Relaxed structures: AlSn15Te16

A second Al atom was put on Sn sites at different distances from the first, in Al-doped SnTe. All runs used one cell of 32 atoms, in which the atoms and the lattice relaxed.

AlSn15Te16 (Im-3m), relaxed in PBEsol:
{"group": "Im-3m", "cell": {"a": 12.515}, "sites": [["Al", "2a", 0, 0, 0], ["Sn", "6b", 0, 0, 0.5], ["Sn", "24h", 0, 0.2492, 0.2492], ["Te", "8c", 0.25, 0.25, 0.25], ["Te", "12d", 0, 0.25, 0.5], ["Te", "12e", 0, 0, 0.2436]]}

AlSn7Te8 (Fmm2), close pair, relaxed in PBEsol:
{"group": "Fmm2", "cell": {"a": 12.471, "b": 17.684, "c": 17.523}, "sites": [["Al", "4a", 0, 0, 0.0007], ["Al", "4a", 0, 0, 0.2492], ["Sn", "4a", 0, 0, 0.4999], ["Sn", "4a", 0, 0, 0.7501], ["Sn", "8c", 0, 0.2479, 0.2504], ["Sn", "8c", 0, 0.248, 0.9995], ["Sn", "16e", 0.2493, 0.1242, 0.125], ["Sn", "16e", 0.25, 0.1237, 0.875], ["Te", "8b", 0.25, 0.25, 0.2507], ["Te", "8b", 0.25, 0.25, 0.4993], ["Te", "8c", 0, 0.118, 0.8821], ["Te", "8c", 0, 0.1181, 0.368], ["Te", "8c", 0, 0.1188, 0.1251], ["Te", "8c", 0, 0.1245, 0.625], ["Te", "8d", 0.2406, 0, 0.0009], ["Te", "8d", 0.2406, 0, 0.2491]]}

AlSn7Te8 (I4/mmm), far pair, spin-polarized, relaxed in PBEsol:
{"group": "I4/mmm", "cell": {"a": 12.446, "c": 12.494}, "sites": [["Al", "2a", 0, 0, 0], ["Al", "2b", 0, 0, 0.5], ["Sn", "4c", 0, 0.5, 0], ["Sn", "8h", 0.2498, 0.2498, 0.5], ["Sn", "16n", 0, 0.2484, 0.2503], ["Te", "4d", 0, 0.5, 0.25], ["Te", "4e", 0, 0, 0.2397], ["Te", "8f", 0.25, 0.25, 0.25], ["Te", "8i", 0, 0.2391, 0], ["Te", "8j", 0, 0.2415, 0.5]]}
